Relaxed structures: Mo2Ru3Si3Ge2

One point defect at a time was put into Mo2Ru3Si3Ge2: Si vacancy (next to 2 Ge, 4 Mo, 4 Ru and 4 Si); Mo vacancy; Ru vacancy (next to 2 Ge, 2 Mo, 4 Ru and 6 Si). The perfect cell has 30 atoms. Its lattice was held, and the atoms relaxed.

Mo2Ru3Si3Ge2 (P2/m), relaxed in r2SCAN:
{"group": "P2/m", "cell": {"a": 6.751, "b": 2.933, "c": 6.795, "beta": 90.15}, "sites": [["Ge", "2n", 0.2931, 0.5, 0.1024], ["Mo", "2m", 0.3954, 0, 0.7886], ["Ru", "1a", 0, 0, 0], ["Ru", "2m", 0.1909, 0, 0.4014], ["Si", "1h", 0.5, 0.5, 0.5], ["Si", "2n", 0.0919, 0.5, 0.6935]]}

Mo2Ru3Si3Ge2 (P2/m), relaxed in PBEsol:
{"group": "P2/m", "cell": {"a": 6.719, "b": 2.941, "c": 6.75, "beta": 90.03}, "sites": [["Ge", "2n", 0.2946, 0.5, 0.1018], ["Mo", "2m", 0.3957, 0, 0.7898], ["Ru", "1a", 0, 0, 0], ["Ru", "2m", 0.1916, 0, 0.4015], ["Si", "1h", 0.5, 0.5, 0.5], ["Si", "2n", 0.0929, 0.5, 0.6945]]}

A neutral Si vacancy (next to 2 Ge, 4 Mo, 4 Ru and 4 Si) in Mo2Ru3Si3Ge2 (P2/m), 30-atom cell, relaxed in r2SCAN:
{"group": "P2/m", "cell": {"a": 6.751, "b": 8.8, "c": 6.795, "beta": 90.15}, "sites": [["Ge", "2m", 0.2803, 0, 0.1197], ["Ge", "4o", 0.2973, 0.331, 0.0974], ["Mo", "2n", 0.3994, 0.5, 0.7861], ["Mo", "4o", 0.395, 0.1488, 0.7874], ["Ru", "1b", 0, 0.5, 0], ["Ru", "2i", 0, 0.1681, 0], ["Ru", "2n", 0.1937, 0.5, 0.4055], ["Ru", "4o", 0.1876, 0.1727, 0.4019], ["Si", "2l", 0.5, 0.3212, 0.5], ["Si", "2m", 0.0876, 0, 0.68], ["Si", "4o", 0.0895, 0.3352, 0.6957]]}

A neutral Si vacancy (next to 2 Ge, 4 Mo, 4 Ru and 4 Si) in Mo2Ru3Si3Ge2 (P2/m), 30-atom cell, relaxed in PBEsol:
{"group": "P2/m", "cell": {"a": 6.719, "b": 8.823, "c": 6.75, "beta": 90.03}, "sites": [["Ge", "2m", 0.2822, 0, 0.1178], ["Ge", "4o", 0.299, 0.3308, 0.0973], ["Mo", "2n", 0.3985, 0.5, 0.7875], ["Mo", "4o", 0.3958, 0.1496, 0.7863], ["Ru", "1b", 0, 0.5, 0], ["Ru", "2i", 0, 0.1678, 0], ["Ru", "2n", 0.1947, 0.5, 0.4055], ["Ru", "4o", 0.1889, 0.1728, 0.4021], ["Si", "2l", 0.5, 0.3232, 0.5], ["Si", "2m", 0.0878, 0, 0.6823], ["Si", "4o", 0.0905, 0.3347, 0.6969]]}

A neutral Mo vacancy in Mo2Ru3Si3Ge2 (P2/m), 30-atom cell, relaxed in r2SCAN:
29
Lattice="-6.7506 0 0.0091 0.009 0 -6.7953 0 -8.8002 0" pbc="T T T"
Ru -0.006 -5.894 -6.787
Ru -0.006 -2.906 -6.787
Ru -0.093 0 -6.723
Ge -4.766 -7.358 -6.095
Ge -4.839 -4.4 -6.146
Ge -4.766 -1.442 -6.095
Mo -2.68 -5.73 -5.399
Mo -2.68 -3.07 -5.399
Mo -2.646 0 -5.142
Si -0.621 -7.275 -4.73
Si -0.572 -4.4 -4.721
Si -0.621 -1.525 -4.73
Ru -5.44 -5.87 -4.066
Ru -5.44 -2.93 -4.066
Ru -5.432 0 -4.122
Si -3.425 -7.286 -3.373
Si -3.425 -1.514 -3.373
Si -3.418 -4.4 -3.303
Ru -1.279 -5.874 -2.745
Ru -1.279 -2.926 -2.745
Ru -1.137 0 -2.689
Si -6.067 -7.324 -2.094
Si -6.094 -4.4 -2.088
Si -6.067 -1.476 -2.094
Mo -4.073 -5.984 -1.4
Mo -4.073 -2.816 -1.4
Ge -1.959 -4.4 -0.78
Ge -2 -7.361 -0.742
Ge -2 -1.439 -0.742

A neutral Mo vacancy in Mo2Ru3Si3Ge2 (P2/m), 30-atom cell, relaxed in PBEsol:
29
Lattice="-6.719 0 0.0016 0.0015 0 -6.7496 0 -8.8228 0" pbc="T T T"
Ru -0.036 0 -6.709
Ge -4.739 -7.385 -6.077
Ge -4.781 -4.411 -6.073
Ge -4.739 -1.438 -6.077
Mo -2.679 -5.863 -5.392
Mo -2.679 -2.96 -5.392
Mo -2.618 0 -5.116
Si -0.61 -7.292 -4.698
Si -0.631 -4.411 -4.709
Si -0.61 -1.531 -4.698
Ru -5.406 0 -4.067
Ru -5.426 -5.881 -4.047
Ru -5.426 -2.941 -4.047
Si -3.359 -4.411 -3.36
Si -3.42 -7.324 -3.323
Si -3.42 -1.498 -3.323
Ru -1.291 -5.886 -2.724
Ru -1.291 -2.937 -2.724
Ru -1.175 0 -2.666
Si -6.041 -7.353 -2.059
Si -6.087 -4.411 -2.079
Si -6.041 -1.47 -2.059
Mo -4.063 -5.942 -1.409
Mo -4.063 -2.881 -1.409
Ge -2.009 -7.389 -0.723
Ge -1.966 -4.411 -0.729
Ge -2.009 -1.434 -0.723
Ru -0.005 -5.904 -0.008
Ru -0.005 -2.919 -0.008

A neutral Ru vacancy (next to 2 Ge, 2 Mo, 4 Ru and 6 Si) in Mo2Ru3Si3Ge2 (P2/m), 30-atom cell, relaxed in r2SCAN:
29
Lattice="-6.7506 0 0.0091 0.009 0 -6.7953 0 -8.8002 0" pbc="T T T"
Ge -4.775 -4.4 -6.187
Ge -4.824 -7.354 -5.981
Ge -4.824 -1.446 -5.981
Mo -2.458 0 -5.411
Mo -2.774 -5.917 -5.342
Mo -2.774 -2.883 -5.342
Si -0.696 -4.4 -4.753
Si -0.584 -7.297 -4.676
Si -0.584 -1.503 -4.676
Ru -5.533 -5.845 -4.099
Ru -5.533 -2.955 -4.099
Si -3.249 -7.466 -3.362
Si -3.302 -4.4 -3.385
Si -3.249 -1.334 -3.362
Ru -1.314 -5.863 -2.737
Ru -1.314 -2.937 -2.737
Ru -1.161 0 -2.739
Si -6.123 -7.303 -2.055
Si -6.123 -1.497 -2.055
Si -6.156 -4.4 -2.042
Mo -4.117 -5.943 -1.536
Mo -4.117 -2.857 -1.536
Mo -3.998 0 -1.241
Ge -1.951 -7.288 -0.712
Ge -2.065 -4.4 -0.669
Ge -1.951 -1.513 -0.712
Ru -6.691 0 -0.057
Ru -0.035 -5.859 -0.031
Ru -0.035 -2.941 -0.031

A neutral Ru vacancy (next to 2 Ge, 2 Mo, 4 Ru and 6 Si) in Mo2Ru3Si3Ge2 (P2/m), 30-atom cell, relaxed in PBEsol:
29
Lattice="-6.719 0 0.0016 0.0015 0 -6.7496 0 -8.8228 0" pbc="T T T"
Ge -4.737 -4.411 -6.136
Ge -4.791 -7.375 -5.96
Ge -4.791 -1.448 -5.96
Mo -2.486 0 -5.369
Mo -2.74 -5.941 -5.312
Mo -2.74 -2.882 -5.312
Si -0.575 -7.336 -4.659
Si -0.685 -4.411 -4.729
Si -0.575 -1.487 -4.659
Ru -5.482 -5.867 -4.067
Ru -5.482 -2.956 -4.067
Si -3.313 -7.47 -3.356
Si -3.299 -4.411 -3.372
Si -3.313 -1.353 -3.356
Ru -1.303 -5.88 -2.722
Ru -1.303 -2.943 -2.722
Ru -1.189 0 -2.718
Si -6.083 -7.35 -2.065
Si -6.083 -1.473 -2.065
Si -6.128 -4.411 -2.035
Mo -4.097 -5.941 -1.504
Mo -4.097 -2.882 -1.504
Mo -4 0 -1.25
Ge -1.955 -7.309 -0.709
Ge -2.046 -4.411 -0.67
Ge -1.955 -1.514 -0.709
Ru -0.024 -5.878 -0.019
Ru -0.024 -2.945 -0.019
Ru -6.678 0 -0.032
